Zr2Co6B (Fm-3m)

The starting structure is a calculated one, made by putting other elements into a structure from the Materials Project or the Crystallography Open Database and relaxing it with the learned potential PET-OMat.

Method
The geometry is from PBEsol (VASP, 520 eV cutoff) under symmetry constraints. Single-point runs followed with r2SCAN (Quantum ESPRESSO). Values from the machine-learned potential SevenNet-0 and N12 (VASP) follow a separate relaxation.

Computing times, on virtual CPUs of a shared Intel Xeon server
Method | k-points | One run
PBEsol (VASP) | 7×7×7 | not given
N12 (VASP) | 7×7×7 | not given
r2SCAN (Quantum ESPRESSO) | 7×7×7 | 10 min on 12 CPUs
SevenNet-0 | n/a | under 1 s on 1 CPU
PBEsol+DMFT (w2dynamics) | 14×14×14 | not given
One run is the wall time to compute the 9-atom cell from scratch, at fixed geometry with those k-points, plus any analysis of its bands, orbitals and charges, which differs between methods. DMFT's k-points and times are for primitive cells, which can have fewer atoms, and one run covers its bands and all the iterations of its loop.

N12 is a nonseparable gradient functional of the Minnesota family, fitted to molecules and solids. The density of states is a broadened average over interpolated bands, and can be 20% or more from the value at the Fermi level itself. Bulk Zr2Co6B was computed with parallel spins. At its relaxed geometry under PBEsol, one antiparallel start ends within 15 meV per magnetic atom, so the true order is left open.

Structure
The crystal is cubic (Fm-3m). Its primitive cell in fractional coordinates:
a, b, c = 5.28, 5.28, 5.28 Å; α, β, γ = 60°, 60°, 60°
B 0 0 0
Co 0.7386 0.2614 0.2614
Co 0.2614 0.7386 0.7386
Co 0.2614 0.7386 0.2614
Co 0.7386 0.2614 0.7386
Co 0.2614 0.2614 0.7386
Co 0.7386 0.7386 0.2614
Zr 0.25 0.25 0.25
Zr 0.75 0.75 0.75

Stability
At 0 K, SevenNet-0 finds no imaginary vibration in a supercell of 72 atoms.

Properties
Property | Method and value
Formation energy (eV/atom) | PBEsol gives −0.423, SevenNet-0 gives −0.319
Spin moment per atom (μB) | PBEsol gives 0.26, r2SCAN gives 0.32, N12 gives 0.28
Volume per atom (Å³) | PBEsol gives 11.56, SevenNet-0 gives 12.37, N12 gives 11.67
Bulk modulus (GPa) | SevenNet-0 gives 170
Density of states at E_F (states/eV per atom) | PBEsol gives 0.75, r2SCAN gives 0.32, N12 gives 0.68

It has no band gap in PBEsol, and the states at the Fermi level are mainly Co d. Dynamical mean-field theory (PBEsol+DMFT in w2dynamics; U = 7.3 eV and J = 0.88 eV on Co d) describes the paramagnet at 600 K. Such results depend on U and J. The paramagnet is a Fermi liquid. It has a mass enhancement of 1.5 and no large unscreened d moment.